Relaxed structures: TaPd9Zn2

One point defect at a time was put into TaPd9Zn2: Ta-on-Zn antisite; Pd vacancy (site 4 of 4); Pd-on-Ta antisite. The perfect cell has 48 atoms. Its lattice was held, and the atoms relaxed.

TaPd9Zn2 (P4/mmm), relaxed in r2SCAN:
{"group": "P4/mmm", "cell": {"a": 3.898, "c": 11.681}, "sites": [["Pd", "1c", 0.5, 0.5, 0], ["Pd", "2e", 0, 0.5, 0.5], ["Pd", "2h", 0.5, 0.5, 0.3311], ["Pd", "4i", 0, 0.5, 0.1646], ["Ta", "1a", 0, 0, 0], ["Zn", "2g", 0, 0, 0.3402]]}

TaPd9Zn2 (P4/mmm), relaxed in PBEsol:
{"group": "P4/mmm", "cell": {"a": 3.873, "c": 11.59}, "sites": [["Pd", "1c", 0.5, 0.5, 0], ["Pd", "2e", 0, 0.5, 0.5], ["Pd", "2h", 0.5, 0.5, 0.3319], ["Pd", "4i", 0, 0.5, 0.1654], ["Ta", "1a", 0, 0, 0], ["Zn", "2g", 0, 0, 0.3396]]}

A neutral Ta-on-Zn antisite in TaPd9Zn2 (P4/mmm), 48-atom cell, relaxed in r2SCAN:
{"group": "I4mm", "cell": {"a": 7.796, "c": 23.361}, "sites": [["Pd", "8c", 0.2481, 0.2481, 0.1656], ["Pd", "8c", 0.2495, 0.2495, 0.0003], ["Pd", "8c", 0.2496, 0.2496, 0.8342], ["Pd", "8d", 0, 0.249, 0.2498], ["Pd", "8d", 0, 0.249, 0.0826], ["Pd", "8d", 0, 0.2493, 0.4179], ["Pd", "8d", 0, 0.25, 0.9179], ["Pd", "8d", 0, 0.25, 0.7499], ["Pd", "8d", 0, 0.2507, 0.582], ["Ta", "2a", 0, 0, 0.171], ["Ta", "2a", 0, 0, 0.4999], ["Ta", "2a", 0, 0, 0.9995], ["Ta", "4b", 0, 0.5, 0.4979], ["Zn", "2a", 0, 0, 0.3302], ["Zn", "2a", 0, 0, 0.6701], ["Zn", "2a", 0, 0, 0.8295], ["Zn", "4b", 0, 0.5, 0.1705], ["Zn", "4b", 0, 0.5, 0.3313]]}

A neutral Ta-on-Zn antisite in TaPd9Zn2 (P4/mmm), 48-atom cell, relaxed in PBEsol:
{"group": "I4mm", "cell": {"a": 7.746, "c": 23.18}, "sites": [["Pd", "8c", 0.2488, 0.2488, 0.166], ["Pd", "8c", 0.2495, 0.2495, 0.0002], ["Pd", "8c", 0.2497, 0.2497, 0.8339], ["Pd", "8d", 0, 0.2491, 0.0829], ["Pd", "8d", 0, 0.2493, 0.2499], ["Pd", "8d", 0, 0.2494, 0.4174], ["Pd", "8d", 0, 0.2499, 0.75], ["Pd", "8d", 0, 0.25, 0.9174], ["Pd", "8d", 0, 0.2506, 0.5823], ["Ta", "2a", 0, 0, 0.1707], ["Ta", "2a", 0, 0, 0.4999], ["Ta", "2a", 0, 0, 0.9994], ["Ta", "4b", 0, 0.5, 0.4981], ["Zn", "2a", 0, 0, 0.3305], ["Zn", "2a", 0, 0, 0.6698], ["Zn", "2a", 0, 0, 0.8301], ["Zn", "4b", 0, 0.5, 0.1701], ["Zn", "4b", 0, 0.5, 0.3314]]}

A neutral Pd vacancy (site 4 of 4) in TaPd9Zn2 (P4/mmm), 48-atom cell, relaxed in r2SCAN:
{"group": "Imm2", "cell": {"a": 7.796, "b": 7.796, "c": 23.361}, "sites": [["Pd", "2a", 0, 0, 0.0001], ["Pd", "2a", 0, 0, 0.1671], ["Pd", "2a", 0, 0, 0.5023], ["Pd", "2a", 0, 0, 0.6667], ["Pd", "2a", 0, 0, 0.8328], ["Pd", "2b", 0, 0.5, 0.1701], ["Pd", "2b", 0, 0.5, 0.3323], ["Pd", "2b", 0, 0.5, 0.4958], ["Pd", "2b", 0, 0.5, 0.6703], ["Pd", "2b", 0, 0.5, 0.8326], ["Pd", "2b", 0, 0.5, 0.9994], ["Pd", "4d", 0, 0.2323, 0.4127], ["Pd", "4d", 0, 0.2383, 0.2519], ["Pd", "4d", 0, 0.2464, 0.7507], ["Pd", "4d", 0, 0.2485, 0.9151], ["Pd", "4d", 0, 0.2527, 0.0845], ["Pd", "4d", 0, 0.2577, 0.5845], ["Pd", "8e", 0.2466, 0.2421, 0.3322], ["Pd", "8e", 0.2486, 0.2501, 0.4993], ["Pd", "8e", 0.2491, 0.2509, 0.1684], ["Ta", "4c", 0.2492, 0.5, 0.2506], ["Ta", "4c", 0.2496, 0.5, 0.7502], ["Zn", "4c", 0.2488, 0.5, 0.4193], ["Zn", "4c", 0.249, 0.5, 0.92], ["Zn", "4c", 0.2497, 0, 0.0793], ["Zn", "4c", 0.2499, 0, 0.5801]]}

A neutral Pd vacancy (site 4 of 4) in TaPd9Zn2 (P4/mmm), 48-atom cell, relaxed in PBEsol:
{"group": "Imm2", "cell": {"a": 7.746, "b": 7.746, "c": 23.18}, "sites": [["Pd", "2a", 0, 0, 0.1689], ["Pd", "2a", 0, 0, 0.333], ["Pd", "2a", 0, 0, 0.4965], ["Pd", "2a", 0, 0, 0.6698], ["Pd", "2a", 0, 0, 0.8331], ["Pd", "2a", 0, 0, 0.9994], ["Pd", "2b", 0, 0.5, 0.1672], ["Pd", "2b", 0, 0.5, 0.502], ["Pd", "2b", 0, 0.5, 0.6667], ["Pd", "2b", 0, 0.5, 0.833], ["Pd", "2b", 0, 0.5, 0.9999], ["Pd", "4d", 0, 0.2437, 0.5842], ["Pd", "4d", 0, 0.2485, 0.084], ["Pd", "4d", 0, 0.2513, 0.9155], ["Pd", "4d", 0, 0.2527, 0.7507], ["Pd", "4d", 0, 0.2589, 0.2516], ["Pd", "4d", 0, 0.2653, 0.4135], ["Pd", "8e", 0.2464, 0.2573, 0.3327], ["Pd", "8e", 0.2487, 0.2501, 0.4993], ["Pd", "8e", 0.2492, 0.2494, 0.168], ["Ta", "4c", 0.249, 0, 0.2507], ["Ta", "4c", 0.2497, 0.5, 0.2505], ["Zn", "4c", 0.2485, 0, 0.419], ["Zn", "4c", 0.2498, 0, 0.9194], ["Zn", "4c", 0.2498, 0, 0.0804], ["Zn", "4c", 0.2499, 0.5, 0.0797]]}

A neutral Pd-on-Ta antisite in TaPd9Zn2 (P4/mmm), 48-atom cell, relaxed in r2SCAN:
{"group": "I4/mmm", "cell": {"a": 7.796, "c": 23.361}, "sites": [["Pd", "2a", 0, 0, 0], ["Pd", "8h", 0.2463, 0.2463, 0.5], ["Pd", "16m", 0.2495, 0.2495, 0.1662], ["Pd", "16n", 0, 0.2493, 0.4169], ["Pd", "16n", 0, 0.2497, 0.2501], ["Pd", "16n", 0, 0.2532, 0.083], ["Ta", "2b", 0, 0, 0.5], ["Ta", "4c", 0, 0.5, 0], ["Zn", "4e", 0, 0, 0.1691], ["Zn", "4e", 0, 0, 0.3299], ["Zn", "8g", 0, 0.5, 0.1688]]}

A neutral Pd-on-Ta antisite in TaPd9Zn2 (P4/mmm), 48-atom cell, relaxed in PBEsol:
{"group": "I4/mmm", "cell": {"a": 7.746, "c": 23.18}, "sites": [["Pd", "2a", 0, 0, 0], ["Pd", "8h", 0.2468, 0.2468, 0.5], ["Pd", "16m", 0.2496, 0.2496, 0.1665], ["Pd", "16n", 0, 0.2496, 0.2501], ["Pd", "16n", 0, 0.2497, 0.4166], ["Pd", "16n", 0, 0.2521, 0.0832], ["Ta", "2b", 0, 0, 0.5], ["Ta", "4c", 0, 0.5, 0], ["Zn", "4e", 0, 0, 0.1688], ["Zn", "4e", 0, 0, 0.3303], ["Zn", "8g", 0, 0.5, 0.1687]]}
